Orthorhombic FeMnAsCl from first principles

This crystal was modelled from FeNiAsCl (Pmm2; itself made from FeTe by substitution) by replacing Ni by Mn.

We optimised the atoms and lattice with plane-wave rev-vdW-DF2 in VASP, keeping the symmetry.

Computing times, on virtual CPUs of a shared server
Method | k-points | One run
rev-vdW-DF2 (VASP) | 11×11×7 | 2.4 min on 8 CPUs
One run is the wall time to compute the 4-atom cell from scratch, at fixed geometry with those k-points, plus any analysis of its bands, orbitals and charges, which differs between methods.

The density of states is a broadened average over interpolated bands, and can be 20% or more from the value at the Fermi level itself. The formation energy's elemental references include antiferromagnetic fcc Mn. The Fermi velocity is from interpolated bands, which at times puts it 10 to 20% too low. The spins were started parallel, and another order may lie lower.

The crystal is orthorhombic (Pmm2). Its primitive cell in POSCAR format:
FeMnAsCl
1.0
3.7447 0 0
0 3.207 0
0 0 5.8481
Cl Fe Mn As
1 1 1 1
Direct
0.5 0 0.2769
0 0 0.023
0.5 0.5 0.9781
0 0.5 0.722

Property | rev-vdW-DF2
Formation energy (eV/atom) | −0.111
Spin moment per atom (μB) | 0.96
Volume per atom (Å³) | 17.56
Density of states at E_F (states/eV per atom) | 0.59
Mean Fermi velocity (10⁵ m/s) | 2.7

It has no band gap in rev-vdW-DF2, and the states at the Fermi level are mainly Fe d and Mn d.